Computed properties of Tl3SbSe3 (R3m)

Tl3SbSe3 was built from Tl3AsSe3 (R3m) by replacing As by Sb.

We optimised the atoms and lattice with plane-wave PBEsol in our DFT code, keeping the symmetry. We then ran the hybrid HSE06 (VASP) on the result. For comparison we relaxed it with the machine-learned potential PET-OMAD-S and r2SCAN (our DFT code).

Computing times, on virtual CPUs of a shared AMD EPYC server
Method | k-points | One run
PBEsol (our DFT code) | 5×5×5 | 34 s on 1 CPU
r2SCAN (our DFT code) | 5×5×5 | 57 s on 1 CPU
TASK (VASP) | 5×5×5 | not given
TPSSh (VASP) | 3×3×3 | not given
HSE06 (VASP) | 3×3×3 | not given
PET-OMAD-S | n/a | under 1 s on 1 CPU
One run is the wall time to compute the 7-atom cell from scratch, at fixed geometry with those k-points, plus any analysis of its bands, orbitals and charges, which differs between methods.

Spin-orbit coupling is left out of the properties listed below, though the crystal holds Sb and Tl.

data_Tl3SbSe3
_symmetry_space_group_name_H-M 'R3m'
_symmetry_Int_Tables_number 160
_cell_length_a 9.652
_cell_length_b 9.652
_cell_length_c 7.554
_cell_angle_alpha 90
_cell_angle_beta 90
_cell_angle_gamma 120
loop_
_atom_site_label
_atom_site_fract_x
_atom_site_fract_y
_atom_site_fract_z
Sb1 0 0 0.5956
Se1 0.0621 0.5311 0.0946
Tl1 0.126 0.252 0.0161

Sb has 3 Se at 2.60 Å.

Property | PBEsol | HSE06 | PET-OMAD-S | r2SCAN
Band gap (eV) | 0.83 | 1.37 | n/a | 1.45
Formation energy (eV/atom) | −0.299 | n/a | −0.296 | −0.427
Volume per atom (Å³) | 29.02 | n/a | 28.84 | 31.68
Bulk modulus (GPa) | 23 | n/a | 23 | n/a
Harmonic-mean electron mass (m_e) | 0.272 | n/a | n/a | 0.378
Harmonic-mean hole mass (m_e) | 0.30 | n/a | n/a | n/a
Shear modulus (GPa) | 9 | n/a | 9 | n/a
Debye temperature from elasticity (K) | 115 | n/a | 114 | n/a
Highest TO phonon at Γ (cm⁻¹) | 196 | n/a | 190 | 211

In PBEsol the gap is direct; the valence edge is mainly Se p and Tl s; the conduction edge is mainly Tl p, Se p and Sb p. TASK in the program VASP disagrees on the band gap, giving 1.87 eV.

At 0 K, PBEsol finds no imaginary vibration at the zone centre.